Relaxed structures: HfZrO4

Biaxial strain was applied to HfZrO4 in the (001) plane. Positive strain is tensile. Indices refer to the conventional cell of the ordered crystal (Pc). The atoms and the rest of the lattice relaxed, so that the only stress is the imposed one.

HfZrO4 (Pc), -1.5% biaxial strain in the (001) plane, relaxed in PBEsol (VASP):
{"group": "Pc", "cell": {"a": 4.952, "b": 5.152, "c": 5.1, "beta": 90.37}, "sites": [["Hf", "2a", 0.7287, 0.2837, 0.2427], ["O", "2a", 0.0734, 0.1211, 0.3739], ["O", "2a", 0.4597, 0.4869, 0.4919], ["O", "2a", 0.5462, 0.0123, 0.9902], ["O", "2a", 0.9257, 0.3826, 0.8841], ["Zr", "2a", 0.2664, 0.218, 0.7432]]}

HfZrO4 (Pc), -3% biaxial strain in the (001) plane, relaxed in PBEsol (VASP):
{"group": "Pc", "cell": {"a": 4.876, "b": 5.073, "c": 5.157, "beta": 90.38}, "sites": [["Hf", "2a", 0.7271, 0.2844, 0.2435], ["O", "2a", 0.077, 0.1242, 0.3714], ["O", "2a", 0.4558, 0.4899, 0.4931], ["O", "2a", 0.5499, 0.0091, 0.9916], ["O", "2a", 0.9226, 0.3796, 0.8828], ["Zr", "2a", 0.2676, 0.2172, 0.7438]]}

HfZrO4 (Pc), -4.5% biaxial strain in the (001) plane, relaxed in PBEsol (VASP):
{"group": "Pc", "cell": {"a": 4.801, "b": 4.995, "c": 5.219, "beta": 90.38}, "sites": [["Hf", "2a", 0.7251, 0.2852, 0.2447], ["O", "2a", 0.0819, 0.129, 0.3672], ["O", "2a", 0.4516, 0.4929, 0.4952], ["O", "2a", 0.554, 0.0059, 0.9939], ["O", "2a", 0.9183, 0.3752, 0.8801], ["Zr", "2a", 0.2692, 0.2164, 0.7448]]}

HfZrO4 (Pc), -4.5% biaxial strain in the (001) plane, other dimensions held, relaxed in PBEsol (VASP):
{"group": "Pc", "cell": {"a": 4.801, "b": 4.995, "c": 5.048, "beta": 90.35}, "sites": [["Hf", "2a", 0.7257, 0.2851, 0.2482], ["O", "2a", 0.0886, 0.1364, 0.3605], ["O", "2a", 0.4503, 0.4949, 0.4993], ["O", "2a", 0.5551, 0.0035, 0.9982], ["O", "2a", 0.9108, 0.3676, 0.871], ["Zr", "2a", 0.2695, 0.2161, 0.7488]]}
